Crystal record: Cr4AsP (P4/mmm)

Cr4AsP was derived from Cr2N (Pbcn) by replacing N by P, then making a 1 + 1 superlattice of P and As (001) planes.

VASP relaxed the cell in PBEsol, with PBE PAW potentials (P, Cr_pv, As), a 500 eV cutoff, Gaussian smearing of 0.1 eV. That geometry also served for the hybrid HSE06 (our DFT code).

Computing times, on virtual CPUs of a shared AMD EPYC server
Method | k-points | One run
PBEsol (VASP) | 9×9×6 | not given
MGGAC (VASP) | 9×9×6 | not given
r2SCAN (our DFT code) | 9×9×6 | 46 s on 1 CPU
HSE06 (our DFT code) | 9×9×6 | 90 s on 8 CPUs
PBEsol+DMFT (w2dynamics) | 10×10×6 | not given
One run is the wall time to compute the 6-atom cell from scratch, at fixed geometry with those k-points, plus any analysis of its bands, orbitals and charges, which differs between methods. DMFT's k-points and times are for primitive cells, which can have fewer atoms, and one run covers its bands and all the iterations of its loop.

The formation energy's elemental references include orthorhombic P. The anisotropy is the energy with the spins across an axis, as a mean over such directions, less that with them along it. Here that axis is the crystal's main axis of symmetry. It is the spin-orbit part alone, with no dipolar or shape energy, for a perfectly ordered crystal at 0 K, from the magnetic force theorem on a finer k-mesh than the one listed (in the first method, 17×17×12). In tests on 17 metals, PBEsol gave the measured sign for 16, but came within a factor of two for only 10. HSE06 tends to make a metal's bands too wide and its moments too large, so a GGA is often nearer to measurement. Bulk Cr4AsP (1 + 1 superlattice) was computed with parallel spins. At its relaxed geometry under PBEsol, the lower of two antiparallel starts ends about 40 meV per magnetic atom lower, so the moment, gap and stability given are not the ground state's.

The crystal is tetragonal (P4/mmm). Its primitive cell in extended XYZ format, in Å:
6
Lattice="3.8715 0.0001 0 -0.0001 3.8715 0 0 0 5.5337" pbc="T T T"
As 2.904 0.968 1.383
P 0.968 2.904 4.15
Cr 0.968 0.968 5.45
Cr 2.904 2.904 2.851
Cr 2.904 2.904 5.45
Cr 0.968 0.968 2.851

Formation energy (eV/atom): PBEsol gives 0.116
Spin moment per atom (μB): PBEsol gives 1.19, HSE06 gives 2.20
Volume per atom (Å³): PBEsol gives 13.82
Magnetocrystalline anisotropy (positive for an easy axis), in meV/atom: PBEsol gives −0.001

It has no band gap in PBEsol, and the states at the Fermi level are mainly Cr d. It has none in HSE06 either. Dynamical mean-field theory (PBEsol+DMFT in w2dynamics; U = 4.5 eV and J = 0.7 eV on Cr d; a static U of 2 eV on As p and 2 eV on P p) describes the paramagnet at 600 K. Such results depend on U and J, and some true Mott insulators stay metals. The paramagnet is a bad metal, in which d electrons of Cr scatter too strongly to form quasiparticles, so it has no mass enhancement. It has unscreened d moments of up to 2.0 μB.

At 0 K, PBEsol in our DFT code finds no imaginary vibration at the zone centre, though LDA in our DFT code finds it unstable against strain. In PBEsol it is unstable against its elements.